Relaxed structures: Hf4Cr3C2N5

In Hf4Cr3C2N5, every Hf atom was replaced by Ti or Zr. Each began in the structure of Hf4Cr3C2N5, and the atoms and the lattice relaxed within its symmetry.

Hf4Cr3C2N5 (R3m), spin-polarized, relaxed in r2SCAN (VASP):
{"group": "R3m", "cell": {"a": 3.153, "c": 52.366}, "sites": [["C", "3a", 0, 0, 0.4995], ["C", "3a", 0, 0, 0.9285], ["Cr", "3a", 0, 0, 0.0003], ["Cr", "3a", 0, 0, 0.1458], ["Cr", "3a", 0, 0, 0.8548], ["Hf", "3a", 0, 0, 0.2869], ["Hf", "3a", 0, 0, 0.431], ["Hf", "3a", 0, 0, 0.5689], ["Hf", "3a", 0, 0, 0.713], ["N", "3a", 0, 0, 0.0717], ["N", "3a", 0, 0, 0.2121], ["N", "3a", 0, 0, 0.3557], ["N", "3a", 0, 0, 0.6457], ["N", "3a", 0, 0, 0.7862]]}

Ti4Cr3C2N5 (R3m), spin-polarized, relaxed in PBEsol (VASP):
{"group": "R3m", "cell": {"a": 2.966, "c": 49.539}, "sites": [["C", "3a", 0, 0, 0.072], ["C", "3a", 0, 0, 0.5006], ["Cr", "3a", 0, 0, 0.1447], ["Cr", "3a", 0, 0, 0.855], ["Cr", "3a", 0, 0, 0.9996], ["N", "3a", 0, 0, 0.2132], ["N", "3a", 0, 0, 0.3552], ["N", "3a", 0, 0, 0.6435], ["N", "3a", 0, 0, 0.7883], ["N", "3a", 0, 0, 0.9281], ["Ti", "3a", 0, 0, 0.2861], ["Ti", "3a", 0, 0, 0.4302], ["Ti", "3a", 0, 0, 0.5699], ["Ti", "3a", 0, 0, 0.7136]]}

Zr4Cr3C2N5 (R3m), spin-polarized, relaxed in PBEsol (VASP):
{"group": "R3m", "cell": {"a": 3.156, "c": 51.021}, "sites": [["C", "3a", 0, 0, 0.4992], ["C", "3a", 0, 0, 0.9272], ["Cr", "3a", 0, 0, 0.0007], ["Cr", "3a", 0, 0, 0.1472], ["Cr", "3a", 0, 0, 0.8534], ["N", "3a", 0, 0, 0.0728], ["N", "3a", 0, 0, 0.2082], ["N", "3a", 0, 0, 0.3545], ["N", "3a", 0, 0, 0.6467], ["N", "3a", 0, 0, 0.7899], ["Zr", "3a", 0, 0, 0.2874], ["Zr", "3a", 0, 0, 0.4329], ["Zr", "3a", 0, 0, 0.567], ["Zr", "3a", 0, 0, 0.7129]]}

Ti4Cr3C2N5 (R3m), held on the lattice of Hf4Cr3C2N5, spin-polarized, relaxed in r2SCAN (VASP):
{"group": "R3m", "cell": {"a": 3.153, "c": 52.375}, "sites": [["C", "3a", 0, 0, 0.0708], ["C", "3a", 0, 0, 0.5006], ["Cr", "3a", 0, 0, 0.143], ["Cr", "3a", 0, 0, 0.8549], ["Cr", "3a", 0, 0, 0.9999], ["N", "3a", 0, 0, 0.2172], ["N", "3a", 0, 0, 0.3554], ["N", "3a", 0, 0, 0.6431], ["N", "3a", 0, 0, 0.7854], ["N", "3a", 0, 0, 0.9294], ["Ti", "3a", 0, 0, 0.2861], ["Ti", "3a", 0, 0, 0.4289], ["Ti", "3a", 0, 0, 0.5711], ["Ti", "3a", 0, 0, 0.7141]]}

Ti4Cr3C2N5 (R3m), held on the lattice of Hf4Cr3C2N5, spin-polarized, relaxed in PBEsol (VASP):
{"group": "R3m", "cell": {"a": 3.134, "c": 50.636}, "sites": [["C", "3a", 0, 0, 0.4994], ["C", "3a", 0, 0, 0.9283], ["Cr", "3a", 0, 0, 0.0001], ["Cr", "3a", 0, 0, 0.1456], ["Cr", "3a", 0, 0, 0.8557], ["N", "3a", 0, 0, 0.0715], ["N", "3a", 0, 0, 0.2125], ["N", "3a", 0, 0, 0.3567], ["N", "3a", 0, 0, 0.6448], ["N", "3a", 0, 0, 0.7855], ["Ti", "3a", 0, 0, 0.2862], ["Ti", "3a", 0, 0, 0.4303], ["Ti", "3a", 0, 0, 0.5697], ["Ti", "3a", 0, 0, 0.7137]]}
